KGaSnO4 (P63)

KGaSnO4 was built from KAlSiO4 (P63) by replacing Al by Ga, then replacing Si by Sn.

VASP relaxed the cell in PBEsol, with PBE PAW potentials (O, K_sv, Ga_d, Sn_d), a 520 eV cutoff, Gaussian smearing of 0.02 eV. That geometry also served for the hybrid HSE06@PBE (GPAW). A copy was also relaxed with the machine-learned potential MACE-MPA-0+D3(BJ).

Computing times, on virtual CPUs of a shared Intel Xeon server
Method | k-points | One run
PBEsol (VASP) | 5×5×3 | not given
r2SCAN (GPAW) | 5×5×3 | 23 min on 4 CPUs
HSE06@PBE (GPAW) | 3×3×2 | 3.5 min on 4 CPUs
MACE-MPA-0+D3(BJ) | n/a | under 1 s on 1 CPU
One run is the wall time to compute the 14-atom cell from scratch, at fixed geometry with those k-points, plus any analysis of its bands, orbitals and charges, which differs between methods.

A machine-learned potential finds that this structure, once disturbed, distorts and gains at least 29 meV per atom.

The crystal is hexagonal, P63 (No. 173), with a = 5.485 Å, c = 9.643 Å. Its sites are O 6c (0.3434, 0.0143, 0.496), 2b (1/3, 2/3, 0.239); Ga 2b (1/3, 2/3, 0.051); Sn 2b (1/3, 2/3, 0.440); K 2a (0, 0, 0.222). Ga has 4 O at 1.82 to 1.84 Å; Sn has 4 O at 1.93 to 1.96 Å.

Property | Method and value
Band gap (eV) | PBEsol gives 2.28, HSE06@PBE gives 4.02
Formation energy (eV/atom) | PBEsol gives −1.722, MACE-MPA-0+D3(BJ) gives −1.870
Volume per atom (Å³) | PBEsol gives 17.94, MACE-MPA-0+D3(BJ) gives 18.36
Harmonic-mean electron mass (m_e) | PBEsol gives 0.366
Long-wavelength refractive index | PBEsol gives 1.78
Highest TO phonon at Γ (cm⁻¹) | PBEsol gives 885, MACE-MPA-0+D3(BJ) gives 848

In PBEsol the gap is indirect; the valence edge is mainly O p; the conduction edge is mainly O p, Sn s and O s.

At 0 K, PBEsol finds it unstable, with imaginary vibration at the zone centre (down to 94i cm⁻¹).